Computed properties of RuRh2Pt (I-4m2)

The starting structure is a calculated one from the Alexandria database (agm003165848).

How was it computed?
We optimised the atoms and lattice with plane-wave r2SCAN in our DFT code, keeping the symmetry. For comparison we relaxed it with PBEsol (our DFT code).

Computing times, on virtual CPUs of a shared AMD EPYC server
Method | k-points | One run
r2SCAN (our DFT code) | 13×13×13 | 84 s on 1 CPU
PBEsol (our DFT code) | 13×13×13 | 46 s on 1 CPU
TM (VASP) | 13×13×13 | not given
r2SCAN+SOC (our DFT code) | 13×13×13 | 74 s on 2 CPUs
HSE06 (our DFT code) | 11×11×11 | 56 s on 8 CPUs
HSEsol (our DFT code) | 11×11×11 | 50 s on 8 CPUs
RPA@r2SCAN (VASP) | n/a | not given
One run is the wall time to compute the 4-atom cell from scratch, at fixed geometry with those k-points, plus any analysis of its bands, orbitals and charges, which differs between methods. The RPA's time for a cell covers about twenty starts of its program, on the primitive cell and several k-meshes, which count as one run.

The plasma energy is the unscreened one, from the bands' slopes on the Fermi surface, which was sampled on a fine grid of its own, and not on the k-mesh. It is not the plasmon's energy, which is shifted by transitions between bands. Among metals that have been measured, Drude fits to optical data mostly come within 10% of such values for simple and noble metals. They are up to about 40% lower for transition metals and their compounds, and lower still for strongly correlated ones. The mean over directions is a root mean square. Spin-orbit coupling can matter with Pt: in tests on metals with 5d elements, it lowered the plasma energy by 5% typically and 17% at most. The resistivity is only the part that phonons cause in a perfect, ordered crystal, by the Boltzmann equation with harmonic phonons and no thermal expansion. In tests, half of 74 compounds measured 1.1 to 2 times r2SCAN's value, or 1.2 to 2.1 times PBEsol's, in part from their defects. A quarter measured more, carbides often several times as much, and a few about a third less than was computed. Spin-orbit coupling is left out, and can matter with Pt: in tests with Ta, W, Re, Ir and Pt, leaving it out put the resistivity 4 to 36% low. The mean over directions is the inverse of the mean conductivity, and is near a polycrystal's value.

What does the calculation predict?
Property | Method and value
Formation energy (eV/atom) | r2SCAN gives 0.006, PBEsol gives 0.003
Volume per atom (Å³) | r2SCAN gives 14.02, PBEsol gives 13.81
Resistivity from phonons at 300 K (mean over directions), in μΩ cm | r2SCAN gives 8.96, PBEsol gives 8.06
Drude plasma energy (mean over directions), in eV | r2SCAN gives 7.73, PBEsol gives 7.66

It has no band gap in r2SCAN, and the states at the Fermi level are mainly Rh d and Ru d. It has none in HSE06 or HSEsol either.

What is known of its stability?
At 0 K, r2SCAN finds no imaginary vibration in a supercell of 500 atoms. The RPA's numerical error is about 5 meV per atom in a crystal with a clear gap and 15 in one without, or at times three times that, so it doesn't resolve smaller differences. In RPA@r2SCAN (VASP), at the r2SCAN geometry, this crystal's formation energy from the elements is 0.004 eV/atom.

Where are the atoms?
The crystal is tetragonal (I-4m2). Its primitive cell in extended XYZ format, in Å:
4
Lattice="-1.9079 1.9079 3.8515 1.9079 -1.9079 3.8515 1.9079 1.9079 -3.8515" pbc="T T T"
Ru 0 0 0
Rh 0 0 3.852
Rh 1.908 0 1.926
Pt 0 1.908 1.926